Relaxed structures: HfSeTe

One point defect at a time was put into HfSeTe: Te vacancy; Se-on-Te antisite; Hf vacancy. The perfect cell has 27 atoms. Its lattice was held, and the atoms relaxed.

A neutral Te vacancy in HfSeTe (P3m1), 27-atom cell, relaxed in PBE+D3(BJ) (GPAW):
{"group": "R3m", "cell": {"a": 11.376, "c": 19.086}, "sites": [["Hf", "9b", 0.2095, 0.419, 0.0135], ["Hf", "9b", 0.2212, 0.1106, 0.6723], ["Hf", "9b", 0.2215, 0.1108, 0.0013], ["Se", "9b", 0.1048, 0.2096, 0.0895], ["Se", "9b", 0.1078, 0.2156, 0.4155], ["Se", "9b", 0.1093, 0.5546, 0.418], ["Te", "3a", 0, 0, 0.5745], ["Te", "3a", 0, 0, 0.9044], ["Te", "18c", 0.0076, 0.3395, 0.9082]]}

A neutral Se-on-Te antisite in HfSeTe (P3m1), 27-atom cell, relaxed in PBE+D3(BJ) (GPAW):
{"group": "R3m", "cell": {"a": 11.376, "c": 19.086}, "sites": [["Hf", "9b", 0.2186, 0.1093, 0.3385], ["Hf", "9b", 0.2219, 0.4438, 0.3387], ["Hf", "9b", 0.222, 0.111, 0.006], ["Se", "3a", 0, 0, 0.2553], ["Se", "9b", 0.1098, 0.5549, 0.0859], ["Se", "9b", 0.1102, 0.5551, 0.7516], ["Se", "9b", 0.111, 0.222, 0.7513], ["Te", "3a", 0, 0, 0.5743], ["Te", "3a", 0, 0, 0.9077], ["Te", "18c", 0.0016, 0.3342, 0.9078]]}

A neutral Hf vacancy in HfSeTe (P3m1), 27-atom cell, relaxed in PBE+D3(BJ) (GPAW):
{"group": "R3m", "cell": {"a": 11.376, "c": 19.086}, "sites": [["Hf", "3a", 0, 0, 0.2284], ["Hf", "3a", 0, 0, 0.5633], ["Hf", "18c", 0.0058, 0.3365, 0.5638], ["Se", "9b", 0.2214, 0.1107, 0.3075], ["Se", "9b", 0.2217, 0.4434, 0.6389], ["Se", "9b", 0.2218, 0.1109, 0.6407], ["Te", "9b", 0.1091, 0.5546, 0.4634], ["Te", "9b", 0.1107, 0.2214, 0.4634], ["Te", "9b", 0.1109, 0.2219, 0.1295]]}
